Crystal record: NbWTe4 (Cm)

NbWTe4 was derived from NbWSe4 (Cm; itself made from WS2 by substitution) by replacing Se by Te.

How was it computed?
We optimised the atoms and lattice with plane-wave rev-vdW-DF2 in VASP, keeping the symmetry.

Computing times, on virtual CPUs of a shared server
Method | k-points | One run
rev-vdW-DF2 (VASP) | 11×6×11 | 2.5 min on 6 CPUs
SCAN (VASP) | 11×6×11 | 8.8 min on 4 CPUs
One run is the wall time to compute the 6-atom cell from scratch, at fixed geometry with those k-points, plus any analysis of its bands, orbitals and charges, which differs between methods.

The density of states is a broadened average over interpolated bands, and can be 20% or more from the value at the Fermi level itself.

What does the calculation predict?
Property | rev-vdW-DF2
Formation energy (eV/atom) | −0.242
Volume per atom (Å³) | 25.83
Density of states at E_F (states/eV per atom) | 0.54

It has no band gap in rev-vdW-DF2, and the states at the Fermi level are mainly W d, Nb d and Te p.

Where are the atoms?
data_NbWTe4
_symmetry_space_group_name_H-M 'Cm'
_symmetry_Int_Tables_number 8
_cell_length_a 13.856
_cell_length_b 3.621
_cell_length_c 6.25
_cell_angle_alpha 90
_cell_angle_beta 98.8
_cell_angle_gamma 90
loop_
_atom_site_label
_atom_site_fract_x
_atom_site_fract_y
_atom_site_fract_z
Te1 0.8707 0 0.2923
Te2 0.1271 0 0.3788
Te3 0.3614 0 0.7838
Te4 0.6364 0 0.8775
Nb1 0.9991 0 0.9838
W1 0.4992 0 0.5151